Relaxed structures: Ga6PAs5

In Ga6PAs5, one Ga atom in 24 (site 1 of 4) was replaced by Fe, In or Sn. All runs used one cell of 48 atoms, in which the atoms and the lattice relaxed.

Ga6PAs5 (Pmm2), relaxed in r2SCAN:
{"group": "Pmm2", "cell": {"a": 3.98, "b": 11.955, "c": 5.625}, "sites": [["As", "1c", 0.5, 0, 0.2492], ["As", "2g", 0, 0.169, 0.7501], ["As", "2h", 0.5, 0.3363, 0.2505], ["Ga", "1a", 0, 0, 0.9976], ["Ga", "1d", 0.5, 0.5, 0.513], ["Ga", "2g", 0, 0.3389, 0.9968], ["Ga", "2h", 0.5, 0.1678, 0.4975], ["P", "1b", 0, 0.5, 0.7503]]}

Ga6PAs5 (Pmm2), relaxed in PBEsol:
{"group": "Pmm2", "cell": {"a": 3.974, "b": 11.941, "c": 5.614}, "sites": [["As", "1c", 0.5, 0, 0.2493], ["As", "2g", 0, 0.1692, 0.7502], ["As", "2h", 0.5, 0.3365, 0.2506], ["Ga", "1a", 0, 0, 0.9973], ["Ga", "1d", 0.5, 0.5, 0.5136], ["Ga", "2g", 0, 0.3392, 0.9967], ["Ga", "2h", 0.5, 0.1679, 0.4974], ["P", "1b", 0, 0.5, 0.7501]]}

Fe substituting for Ga (site 1 of 4) in Ga6PAs5 (Pmm2), 1 in 24, spin-polarized, relaxed in r2SCAN:
48
Lattice="-7.9566 0.0003 -5.624 7.9566 0.0003 -5.624 0 -11.9543 0.0007" pbc="T T T"
As -1.959 -7.934 -9.852
As 1.959 -7.934 -9.852
As -1.989 -4.024 -9.838
As 1.989 -4.024 -9.838
Ga -1.99 -2.007 -8.451
Ga 1.99 -2.007 -8.451
Ga -1.992 -9.942 -8.449
Ga 1.992 -9.942 -8.449
Ga -1.992 -5.984 -8.361
Ga 1.992 -5.984 -8.361
As -3.982 -9.932 -7.026
As 0 -9.933 -7.03
As 3.982 -9.932 -7.026
P -3.981 -5.98 -7.025
P 0 -5.979 -7.028
P 3.981 -5.98 -7.025
As -3.979 -2.02 -7.03
As 0 -2.021 -7.031
As 3.979 -2.02 -7.03
Ga -3.985 -7.904 -5.633
Ga 0 -7.903 -5.642
Ga 3.985 -7.904 -5.633
Ga -3.981 -4.052 -5.643
Ga 0 -4.053 -5.643
Ga 3.981 -4.052 -5.643
Ga -3.98 0 -5.637
Ga 0 0 -5.639
Ga 3.98 0 -5.637
As -5.969 -11.952 -4.221
As 5.969 -11.952 -4.221
As -1.988 -7.935 -4.211
As 1.988 -7.935 -4.211
As -1.991 -4.02 -4.218
As 1.991 -4.02 -4.218
As -1.989 -0.001 -4.223
As 1.989 -0.001 -4.223
Ga -1.982 -9.95 -2.822
Ga 1.982 -9.95 -2.822
Ga -1.988 -2.007 -2.827
Ga 1.988 -2.007 -2.827
Ga -1.987 -5.975 -2.738
Ga 1.987 -5.975 -2.738
As 0 -9.915 -1.385
P 0 -5.981 -1.402
As 0 -2.022 -1.406
Ga 0 -11.953 -0.017
Fe 0 -7.886 -0.038
Ga 0 -4.055 -0.019

Fe substituting for Ga (site 1 of 4) in Ga6PAs5 (Pmm2), 1 in 24, spin-polarized, relaxed in PBEsol:
48
Lattice="-7.9357 -0.0002 -5.612 7.9357 -0.0002 -5.612 0 -11.9178 -0.0004" pbc="T T T"
As -1.909 -7.907 -9.863
As 1.909 -7.907 -9.863
As -1.983 -4.018 -9.819
As 1.983 -4.018 -9.819
Ga -1.989 -9.898 -8.439
Ga 1.989 -9.898 -8.439
Ga -1.985 -2.002 -8.437
Ga 1.985 -2.002 -8.437
Ga -1.988 -5.978 -8.345
Ga 1.988 -5.978 -8.345
As -3.974 -9.896 -7.013
As 0 -9.9 -7.018
As 3.974 -9.896 -7.013
P -3.972 -5.967 -7.013
P 0 -5.963 -7.018
P 3.972 -5.967 -7.013
As -3.967 -2.017 -7.013
As 0 -2.018 -7.018
As 3.967 -2.017 -7.013
Ga -3.968 -11.914 -5.627
Ga 3.968 -11.914 -5.627
Ga -3.988 -7.878 -5.612
Ga 0 -7.876 -5.631
Ga 3.988 -7.878 -5.612
Ga -3.969 -4.048 -5.632
Ga 0 -4.045 -5.631
Ga 3.969 -4.048 -5.632
Ga 0 -0.001 -5.629
As -5.955 -11.91 -4.215
As 5.955 -11.91 -4.215
As -1.985 -7.91 -4.201
As 1.985 -7.91 -4.201
As -1.984 -4.014 -4.206
As 1.984 -4.014 -4.206
As -1.982 0 -4.211
As 1.982 0 -4.211
Ga -1.965 -9.917 -2.81
Ga 1.965 -9.917 -2.81
Ga -1.982 -2.004 -2.82
Ga 1.982 -2.004 -2.82
Ga -1.971 -5.963 -2.718
Ga 1.971 -5.963 -2.718
As 0 -9.832 -1.354
P 0 -6.006 -1.376
As 0 -2.018 -1.4
Ga 0 -11.9 -0.03
Fe 0 -7.851 -0.041
Ga 0 -4.061 -0.026

In substituting for Ga (site 1 of 4) in Ga6PAs5 (Pmm2), 1 in 24, relaxed in r2SCAN:
48
Lattice="-7.9861 0.0006 -5.6436 7.9861 0.0006 -5.6436 0 -11.9943 0.0013" pbc="T T T"
As -1.99 -4.032 -9.867
As 1.99 -4.032 -9.867
As -1.991 -0.003 -9.872
As 1.991 -0.003 -9.872
As -2.105 -7.962 -9.784
As 2.105 -7.962 -9.784
Ga -1.993 -2.014 -8.474
Ga 1.993 -2.014 -8.474
Ga -2.019 -10 -8.446
Ga 2.019 -10 -8.446
Ga -2.016 -5.979 -8.362
Ga 2.016 -5.979 -8.362
As 0 -9.965 -7.053
P 0 -5.996 -7.05
As -4.003 -2.027 -7.067
As 0 -2.026 -7.051
As 4.003 -2.027 -7.067
As -4.013 -9.977 -7.032
As 4.013 -9.977 -7.032
P -4.01 -5.984 -7.035
P 4.01 -5.984 -7.035
Ga 0 -11.991 -5.661
Ga -3.966 -7.926 -5.654
Ga 0 -7.928 -5.661
Ga 3.966 -7.926 -5.654
Ga 0 -4.064 -5.665
Ga -4.012 -4.049 -5.663
Ga 4.012 -4.049 -5.663
Ga -4.013 -0.015 -5.658
Ga 4.013 -0.015 -5.658
As -2.009 -4.02 -4.254
As 2.009 -4.02 -4.254
As -2.009 -0.011 -4.261
As 2.009 -0.011 -4.261
As -1.98 -7.958 -4.226
As 1.98 -7.958 -4.226
Ga -2.013 -10.001 -2.863
Ga 2.013 -10.001 -2.863
Ga -2.009 -5.971 -2.775
Ga 2.009 -5.971 -2.775
Ga -1.993 -2.011 -2.847
Ga 1.993 -2.011 -2.847
As 0 -10.077 -1.49
P 0 -5.89 -1.489
As 0 -2.026 -1.418
In 0 -7.939 -0.011
Ga 0 -4.04 -0.022
Ga 0 -0.025 -0.013

In substituting for Ga (site 1 of 4) in Ga6PAs5 (Pmm2), 1 in 24, relaxed in PBEsol:
48
Lattice="-7.973 0.0006 -5.6323 7.973 0.0006 -5.6323 0 -11.9797 0.0013" pbc="T T T"
As -1.987 -0.003 -9.852
As 1.987 -0.003 -9.852
As -2.101 -7.951 -9.765
As 2.101 -7.951 -9.765
As -1.986 -4.028 -9.846
As 1.986 -4.028 -9.846
Ga -1.989 -2.012 -8.457
Ga 1.989 -2.012 -8.457
Ga -2.016 -9.988 -8.43
Ga 2.016 -9.988 -8.43
Ga -2.012 -5.971 -8.343
Ga 2.012 -5.971 -8.343
As -3.997 -2.026 -7.054
As 3.997 -2.026 -7.054
As -4.006 -9.963 -7.016
As 0 -9.95 -7.039
As 4.006 -9.963 -7.016
P -4.003 -5.977 -7.022
P 0 -5.989 -7.037
P 4.003 -5.977 -7.022
As 0 -2.026 -7.034
Ga 0 -11.976 -5.65
Ga 0 -7.915 -5.651
Ga 0 -4.063 -5.654
Ga -4.006 -4.046 -5.652
Ga 4.006 -4.046 -5.652
Ga -3.959 -7.913 -5.645
Ga 3.959 -7.913 -5.645
Ga -4.007 -0.016 -5.649
Ga 4.007 -0.016 -5.649
As -2.006 -0.011 -4.253
As 2.006 -0.011 -4.253
As -1.977 -7.946 -4.218
As 1.977 -7.946 -4.218
As -2.005 -4.016 -4.245
As 2.005 -4.016 -4.245
Ga -2.011 -9.987 -2.858
Ga 2.011 -9.987 -2.858
Ga -2.007 -5.965 -2.766
Ga 2.007 -5.965 -2.766
Ga -1.989 -2.009 -2.843
Ga 1.989 -2.009 -2.843
As 0 -10.061 -1.487
P 0 -5.886 -1.486
As 0 -2.025 -1.414
In 0 -7.927 -0.011
Ga 0 -4.039 -0.022
Ga 0 -0.024 -0.014

Sn substituting for Ga (site 1 of 4) in Ga6PAs5 (Pmm2), 1 in 24, relaxed in r2SCAN:
48
Lattice="-7.987 -0.0025 -5.6541 7.987 -0.0025 -5.6541 0 -12.0685 -0.0054" pbc="T T T"
As -1.994 -4.054 -9.885
As 1.994 -4.054 -9.885
As -1.996 -0.013 -9.889
As 1.996 -0.013 -9.889
As -2.115 -8.013 -9.794
As 2.115 -8.013 -9.794
Ga -2.006 -10.086 -8.468
Ga 2.006 -10.086 -8.468
Ga -1.993 -2.03 -8.485
Ga 1.993 -2.03 -8.485
Ga -2.004 -5.998 -8.379
Ga 2.004 -5.998 -8.379
As -4.007 -10.042 -7.053
As 0 -10.031 -7.061
As 4.007 -10.042 -7.053
P -4.005 -6.021 -7.051
P 0 -6.033 -7.057
P 4.005 -6.021 -7.051
As -4.003 -2.044 -7.075
As 0 -2.041 -7.057
As 4.003 -2.044 -7.075
Ga -3.958 -7.978 -5.693
Ga 0 -7.978 -5.679
Ga 3.958 -7.978 -5.693
Ga -4.007 -4.075 -5.677
Ga 0 -4.089 -5.675
Ga 4.007 -4.075 -5.677
Ga -4.007 -0.022 -5.673
Ga 0 -0.004 -5.669
Ga 4.007 -0.022 -5.673
As -2.006 -4.044 -4.256
As 2.006 -4.044 -4.256
As -2.008 -0.015 -4.263
As 2.008 -0.015 -4.263
As -1.984 -8.007 -4.235
As 1.984 -8.007 -4.235
Ga -2.032 -10.066 -2.889
Ga 2.032 -10.066 -2.889
Ga -1.999 -2.026 -2.853
Ga 1.999 -2.026 -2.853
Ga -2.025 -6.007 -2.791
Ga 2.025 -6.007 -2.791
As 0 -10.188 -1.513
P 0 -5.897 -1.493
As 0 -2.043 -1.427
Sn 0 -8 -0.042
Ga 0 -4.046 -0.012
Ga 0 -0.057 0

Sn substituting for Ga (site 1 of 4) in Ga6PAs5 (Pmm2), 1 in 24, relaxed in PBEsol:
48
Lattice="-7.9748 -0.0021 -5.6443 7.9748 -0.0021 -5.6443 0 -12.0498 -0.0045" pbc="T T T"
Ga 0 -0.057 -11.286
As -1.993 -4.048 -9.87
As 1.993 -4.048 -9.87
As -1.995 -0.014 -9.873
As 1.995 -0.014 -9.873
As -2.119 -8 -9.777
As 2.119 -8 -9.777
Ga -2.001 -10.072 -8.454
Ga 2.001 -10.072 -8.454
Ga -1.989 -2.028 -8.471
Ga 1.989 -2.028 -8.471
Ga -1.998 -5.985 -8.363
Ga 1.998 -5.985 -8.363
As -3.995 -2.042 -7.061
As 3.995 -2.042 -7.061
As -3.998 -10.025 -7.04
As 0 -10.012 -7.047
As 3.998 -10.025 -7.04
P -3.996 -6.011 -7.042
P 0 -6.023 -7.045
P 3.996 -6.011 -7.042
As 0 -2.04 -7.044
Ga -3.949 -7.961 -5.69
Ga 0 -7.962 -5.671
Ga 3.949 -7.961 -5.69
Ga -3.997 -4.072 -5.667
Ga 0 -4.085 -5.666
Ga 3.997 -4.072 -5.667
Ga -3.998 -0.021 -5.664
Ga 0 -0.004 -5.661
Ga 3.998 -0.021 -5.664
As -2.002 -0.014 -4.252
As 2.002 -0.014 -4.252
As -1.982 -7.992 -4.229
As 1.982 -7.992 -4.229
As -2.001 -4.039 -4.246
As 2.001 -4.039 -4.246
Ga -2.033 -10.044 -2.884
Ga 2.033 -10.044 -2.884
Ga -2.025 -6.001 -2.783
Ga 2.025 -6.001 -2.783
Ga -1.997 -2.023 -2.846
Ga 1.997 -2.023 -2.846
As 0 -10.159 -1.509
P 0 -5.903 -1.489
As 0 -2.042 -1.423
Sn 0 -7.986 -0.029
Ga 0 -4.047 -0.01
